Relaxed structures: Mg3ZnSe4

In Mg3ZnSe4, one Se atom in 16 was replaced by Sb or Te. All runs used one cell of 32 atoms, in which the atoms and the lattice relaxed.

Sb substituting for Se in Mg3ZnSe4 (P-43m), 1 in 16, spin-polarized, relaxed in r2SCAN:
{"group": "R3m", "cell": {"a": 16.679, "c": 10.305}, "sites": [["Mg", "9b", 0.0891, 0.1783, 0.657], ["Mg", "9b", 0.1677, 0.0839, 0.3355], ["Mg", "18c", 0.0008, 0.2491, 0.0002], ["Sb", "3a", 0, 0, 0.7618], ["Se", "9b", 0.0001, 0.5001, 0.7573], ["Se", "9b", 0.0864, 0.1728, 0.4098], ["Se", "9b", 0.1647, 0.0824, 0.0875], ["Se", "18c", 0.0839, 0.4124, 0.4155], ["Zn", "3a", 0, 0, 0.0102], ["Zn", "9b", 0.1672, 0.3345, 0.3307]]}

Sb substituting for Se in Mg3ZnSe4 (P-43m), 1 in 16, spin-polarized, relaxed in PBEsol:
{"group": "R3m", "cell": {"a": 16.621, "c": 10.283}, "sites": [["Mg", "9b", 0.0889, 0.1779, 0.6568], ["Mg", "9b", 0.1678, 0.0839, 0.3357], ["Mg", "18c", 0.0008, 0.249, 0], ["Sb", "3a", 0, 0, 0.7628], ["Se", "9b", 0.0002, 0.5001, 0.7584], ["Se", "9b", 0.0867, 0.1734, 0.4093], ["Se", "9b", 0.164, 0.082, 0.0874], ["Se", "18c", 0.0843, 0.4121, 0.4153], ["Zn", "3a", 0, 0, 0.0108], ["Zn", "9b", 0.1673, 0.3345, 0.3307]]}

Te substituting for Se in Mg3ZnSe4 (P-43m), 1 in 16, relaxed in r2SCAN:
{"group": "R3m", "cell": {"a": 16.706, "c": 10.24}, "sites": [["Mg", "9b", 0.0887, 0.1773, 0.661], ["Mg", "9b", 0.1672, 0.0836, 0.3353], ["Mg", "18c", 0.0011, 0.2498, 0.0001], ["Se", "9b", 0.0862, 0.1723, 0.4113], ["Se", "9b", 0.1638, 0.0819, 0.0847], ["Se", "9b", 0.1667, 0.3335, 0.0899], ["Se", "18c", 0.0834, 0.4121, 0.415], ["Te", "3a", 0, 0, 0.7558], ["Zn", "3a", 0, 0, 0.0121], ["Zn", "9b", 0.167, 0.334, 0.3316]]}

Te substituting for Se in Mg3ZnSe4 (P-43m), 1 in 16, relaxed in PBEsol:
{"group": "R3m", "cell": {"a": 16.656, "c": 10.212}, "sites": [["Mg", "9b", 0.0887, 0.1774, 0.661], ["Mg", "9b", 0.1672, 0.0836, 0.3354], ["Mg", "18c", 0.001, 0.2497, 0.0001], ["Se", "9b", 0.0865, 0.173, 0.4108], ["Se", "9b", 0.1631, 0.0815, 0.0844], ["Se", "9b", 0.1667, 0.3335, 0.0909], ["Se", "18c", 0.0837, 0.4117, 0.4147], ["Te", "3a", 0, 0, 0.7565], ["Zn", "3a", 0, 0, 0.0121], ["Zn", "9b", 0.167, 0.3341, 0.3316]]}
